Relaxed structures: GeSb2STe3

A uniaxial stress strained a sheet of GeSb2STe3 in its plane, at right angles to a shortest lattice vector. Positive strain is tensile. The atoms and the rest of the lattice relaxed, so that the only stress is the imposed one.

A sheet of GeSb2STe3, relaxed in r2SCAN (VASP):
7
Lattice="0 4.1499 0 -3.5939 -2.075 0 0 0 23.8457" pbc="T T F"
S 0 0 6.498
Sb -1.198 2.075 7.742
Te -2.396 0 9.803
Sb 0 0 11.86
Te -1.198 2.075 13.655
Ge -2.396 0 15.966
Te 0 0 17.401

A sheet of GeSb2STe3, relaxed in PBEsol (GPAW):
7
Lattice="0 4.0967 0 -3.5478 -2.0483 0 0 0 23.8457" pbc="T T F"
S 0 0 6.572
Sb -1.183 2.048 7.821
Te -2.365 0 9.864
Sb 0 0 11.9
Te -1.183 2.048 13.711
Ge -2.365 0 15.803
Te 0 0 17.254

A sheet of GeSb2STe3, -3% uniaxial strain in its plane, at right angles to a shortest lattice vector, relaxed in r2SCAN (VASP) (doubtful):
7
Lattice="0 4.202 0 -3.4859 -2.101 0 0 0 23.8457" pbc="T T F"
S -0.095 0 6.434
Sb -1.348 2.101 7.707
Te -2.369 0 9.782
Sb -0.029 0 11.853
Te -1.126 2.101 13.66
Ge -2.175 0 16.02
Te -3.316 2.101 17.469

A sheet of GeSb2STe3, -3% uniaxial strain in its plane, at right angles to a shortest lattice vector, relaxed in PBEsol (GPAW):
7
Lattice="0 4.1376 0 -3.4408 -2.0688 0 0 0 23.8457" pbc="T T F"
S -0.096 0 6.513
Sb -1.265 2.069 7.79
Te -2.334 0 9.848
Sb -0.006 0 11.901
Te -1.108 2.069 13.729
Ge -2.195 0 15.839
Te -3.318 2.069 17.306

A sheet of GeSb2STe3, -1.5% uniaxial strain in its plane, at right angles to a shortest lattice vector, relaxed in r2SCAN (VASP) (doubtful):
7
Lattice="0 4.1788 0 -3.5399 -2.0894 0 0 0 23.8457" pbc="T T F"
S -0.043 0 6.462
Sb -1.307 2.089 7.721
Te -2.382 0 9.791
Sb -0.027 0 11.855
Te -1.162 2.089 13.657
Ge -2.264 0 15.998
Te -3.434 2.089 17.44

A sheet of GeSb2STe3, -1.5% uniaxial strain in its plane, at right angles to a shortest lattice vector, relaxed in PBEsol (GPAW):
7
Lattice="0 4.1163 0 -3.494 -2.0582 0 0 0 23.8457" pbc="T T F"
S -0.046 0 6.542
Sb -1.226 2.058 7.805
Te -2.349 0 9.856
Sb -0.005 0 11.901
Te -1.146 2.058 13.721
Ge -2.279 0 15.82
Te -3.432 2.058 17.28

A sheet of GeSb2STe3, +1.5% uniaxial strain in its plane, at right angles to a shortest lattice vector, relaxed in r2SCAN (VASP):
7
Lattice="0 4.1204 0 -3.6477 -2.0602 0 0 0 23.8457" pbc="T T F"
S -3.613 2.06 6.507
Sb -1.074 2.06 7.749
Te -2.411 0 9.81
Sb -3.61 2.06 11.86
Te -1.23 2.06 13.648
Ge -2.538 0 15.961
Te -0.115 0 17.39

A sheet of GeSb2STe3, +1.5% uniaxial strain in its plane, at right angles to a shortest lattice vector, relaxed in PBEsol (GPAW):
7
Lattice="0 4.0767 0 -3.6004 -2.0384 0 0 0 23.8457" pbc="T T F"
S -3.56 2.038 6.598
Sb -1.135 2.038 7.836
Te -2.382 0 9.872
Sb -3.594 2.038 11.899
Te -1.219 2.038 13.7
Ge -2.451 0 15.788
Te -0.061 0 17.232

A sheet of GeSb2STe3, +3% uniaxial strain in its plane, at right angles to a shortest lattice vector, relaxed in r2SCAN (VASP):
7
Lattice="0 4.0996 0 -3.7016 -2.0498 0 0 0 23.8457" pbc="T T F"
S -3.631 2.05 6.52
Sb -0.993 2.05 7.761
Te -2.428 0 9.821
Sb -3.641 2.05 11.861
Te -1.26 2.05 13.639
Ge -2.653 0 15.951
Te -0.199 0 17.371

A sheet of GeSb2STe3, +3% uniaxial strain in its plane, at right angles to a shortest lattice vector, relaxed in PBEsol (GPAW):
7
Lattice="0 4.0595 0 -3.6536 -2.0298 0 0 0 23.8457" pbc="T T F"
S -3.577 2.03 6.623
Sb -1.084 2.03 7.851
Te -2.401 0 9.882
Sb -3.637 2.03 11.898
Te -1.251 2.03 13.689
Ge -2.541 0 15.773
Te -0.124 0 17.209

A sheet of GeSb2STe3, +3% uniaxial strain in its plane, at right angles to a shortest lattice vector, other dimensions held, relaxed in r2SCAN (VASP):
7
Lattice="0 4.1497 0 -3.7016 -2.0749 0 0 0 23.8457" pbc="T T F"
S -3.66 2.075 6.556
Sb -1.032 2.075 7.779
Te -2.443 0 9.831
Sb -3.647 2.075 11.863
Te -1.255 2.075 13.632
Ge -2.613 0 15.925
Te -0.157 0 17.337

A sheet of GeSb2STe3, +3% uniaxial strain in its plane, at right angles to a shortest lattice vector, other dimensions held, relaxed in PBEsol (GPAW):
7
Lattice="0 4.096 0 -3.6536 -2.048 0 0 0 23.8457" pbc="T T F"
S -3.596 2.048 6.649
Sb -1.112 2.048 7.865
Te -2.41 0 9.889
Sb -3.641 2.048 11.897
Te -1.245 2.048 13.681
Ge -2.516 0 15.757
Te -0.095 0 17.186
